Relaxed structures: Mg2Co2Ge

The amount of In in Mg2Co2Ge was varied, by putting it in place of one Ge atom in cells of 40 and 20 atoms. In each cell the atoms and the lattice relaxed.

Mg2Co2Ge (P4/mbm), spin-polarized, relaxed in HSEsol (doubtful):
{"group": "P4/mbm", "cell": {"a": 6.042, "c": 4.195}, "sites": [["Co", "4h", 0.1293, 0.3707, 0.5], ["Ge", "2b", 0, 0, 0.5], ["Mg", "4g", 0.1677, 0.6677, 0]]}

In substituting for Ge in Mg2Co2Ge (P4/mbm), 12.5% In, spin-polarized, relaxed in r2SCAN (doubtful):
{"group": "I4/m", "cell": {"a": 12.015, "c": 8.453}, "sites": [["Co", "8h", 0.0635, 0.1824, 0.5], ["Co", "8h", 0.0676, 0.6836, 0.5], ["Co", "8h", 0.0701, 0.6769, 0], ["Co", "8h", 0.0705, 0.2025, 0], ["Ge", "2b", 0, 0, 0.5], ["Ge", "4c", 0, 0.5, 0], ["Ge", "8h", 0.2442, 0.248, 0.5], ["In", "2a", 0, 0, 0], ["Mg", "16i", 0.0826, 0.3345, 0.2518], ["Mg", "16i", 0.0861, 0.8342, 0.2461]]}

In substituting for Ge in Mg2Co2Ge (P4/mbm), 12.5% In, spin-polarized, relaxed in PBEsol:
{"group": "I4/m", "cell": {"a": 11.856, "c": 8.38}, "sites": [["Co", "8h", 0.0658, 0.1815, 0.5], ["Co", "8h", 0.0682, 0.682, 0.5], ["Co", "8h", 0.0712, 0.6797, 0], ["Co", "8h", 0.0723, 0.1972, 0], ["Ge", "2b", 0, 0, 0.5], ["Ge", "4c", 0, 0.5, 0], ["Ge", "8h", 0.2461, 0.2473, 0.5], ["In", "2a", 0, 0, 0], ["Mg", "16i", 0.083, 0.3353, 0.2507], ["Mg", "16i", 0.0864, 0.8333, 0.2481]]}

In substituting for Ge in Mg2Co2Ge (P4/mbm), 25% In, spin-polarized, relaxed in r2SCAN (doubtful):
{"group": "I4/m", "cell": {"a": 8.482, "c": 8.413}, "sites": [["Co", "8h", 0.1089, 0.2489, 0], ["Co", "8h", 0.1283, 0.2673, 0.5], ["Ge", "2a", 0, 0, 0], ["Ge", "4c", 0, 0.5, 0], ["In", "2b", 0, 0, 0.5], ["Mg", "16i", 0.0813, 0.7484, 0.2541]]}

In substituting for Ge in Mg2Co2Ge (P4/mbm), 25% In, spin-polarized, relaxed in PBEsol:
{"group": "I4/m", "cell": {"a": 8.453, "c": 8.359}, "sites": [["Co", "8h", 0.1082, 0.2498, 0], ["Co", "8h", 0.1272, 0.2672, 0.5], ["Ge", "2a", 0, 0, 0], ["Ge", "4c", 0, 0.5, 0], ["In", "2b", 0, 0, 0.5], ["Mg", "16i", 0.0812, 0.7488, 0.2539]]}

In substituting for Ge in Mg2Co2Ge (P4/mbm), 25% In, spin-polarized, relaxed in HSEsol (doubtful):
{"group": "I4/m", "cell": {"a": 8.73, "c": 8.476}, "sites": [["Co", "8h", 0.0675, 0.2482, 0], ["Co", "8h", 0.1588, 0.2887, 0.5], ["Ge", "2a", 0, 0, 0], ["Ge", "4c", 0, 0.5, 0], ["In", "2b", 0, 0, 0.5], ["Mg", "16i", 0.082, 0.7453, 0.2764]]}

In substituting for Ge in Mg2Co2Ge (P4/mbm), 25% In, spin-polarized, relaxed in HSE06 (doubtful):
{"group": "I4/m", "cell": {"a": 8.958, "c": 8.561}, "sites": [["Co", "8h", 0.0676, 0.2501, 0], ["Co", "8h", 0.1575, 0.2899, 0.5], ["Ge", "2a", 0, 0, 0], ["Ge", "4c", 0, 0.5, 0], ["In", "2b", 0, 0, 0.5], ["Mg", "16i", 0.0777, 0.7439, 0.2756]]}
